Relaxed structures: Pd2F5

In Pd2F5, every Pd atom was replaced by Ni or Pt. Each began in the structure of Pd2F5, and the atoms and the lattice relaxed within its symmetry.

Pd2F5 (C2/c), relaxed in r2SCAN (VASP):
{"group": "C2/c", "cell": {"a": 12.951, "b": 5.007, "c": 5.969, "beta": 103.43}, "sites": [["F", "4e", 0, 0.4151, 0.75], ["F", "8f", 0.107, 0.0659, 0.4873], ["F", "8f", 0.2049, 0.4204, 0.1329], ["Pd", "8f", 0.1438, 0.2476, 0.7957]]}

Ni2F5 (C2/c), spin-polarized, relaxed in r2SCAN (VASP):
{"group": "C2/c", "cell": {"a": 12.246, "b": 4.688, "c": 5.304, "beta": 103.34}, "sites": [["F", "4e", 0, 0.4047, 0.75], ["F", "8f", 0.1036, 0.0786, 0.4595], ["F", "8f", 0.201, 0.4213, 0.1304], ["Ni", "8f", 0.1429, 0.2428, 0.7895]]}
